Computed properties of RbScC4 (C2)

This crystal was modelled from CsScC4 (C2; itself made from SrC2 by substitution) by replacing Cs by Rb.

Structure relaxed by PBEsol in the program Quantum ESPRESSO. Also run on that structure: G0W0@PBE (VASP) and revTPSS (VASP). Relaxed separately: the machine-learned potential MACE-MPA-0.

Computing times, on virtual CPUs of a shared server
Method | k-points | One run
PBEsol (Quantum ESPRESSO) | 7×7×3 | 1.7 min on 1 CPU
revTPSS (VASP) | 7×7×3 | not given
HSE06 (VASP) | 4×4×2 | not given
G0W0@PBE (VASP) | 3×3×2 | not given
MACE-MPA-0 | n/a | under 1 s on 1 CPU
One run is the wall time to compute the 6-atom cell from scratch, at fixed geometry with those k-points, plus any analysis of its bands, orbitals and charges, which differs between methods.

A machine-learned potential finds that this structure, once disturbed, distorts and gains at least 20 meV per atom. The G0W0@PBE gap is rough, as its k-mesh is coarse. The formation energy's elemental references include diamond-cubic C.

{"space_group": "C2 (No. 5)", "abc_angstrom": [6.07, 4.547, 7.52], "angles": [90, 107.51, 90], "sites": [["C", "4c", 0.1934, 0.8848, 0.1501], ["C", "4c", 0.2456, 0.6222, 0.2008], ["Sc", "2a", 0, 0.2951, 0], ["Rb", "2b", 0, 0.691, 0.5]]}

At 0 K, MACE-MPA-0 finds no imaginary vibration in a supercell of 24 atoms. In PBEsol it is unstable against its elements.

Property | Method and value
Band gap (eV) | PBEsol gives 1.60, G0W0@PBE gives 3.47, revTPSS gives 1.75
Formation energy (eV/atom) | PBEsol gives 0.373, MACE-MPA-0 gives 0.267
Volume per atom (Å³) | PBEsol gives 16.50, MACE-MPA-0 gives 16.82
Bulk modulus (GPa) | MACE-MPA-0 gives 53
Harmonic-mean hole mass (m_e) | PBEsol gives 1.37, revTPSS gives 1.36

In PBEsol the gap is direct; the valence edge is mainly C p; the conduction edge is mainly Sc d and C p.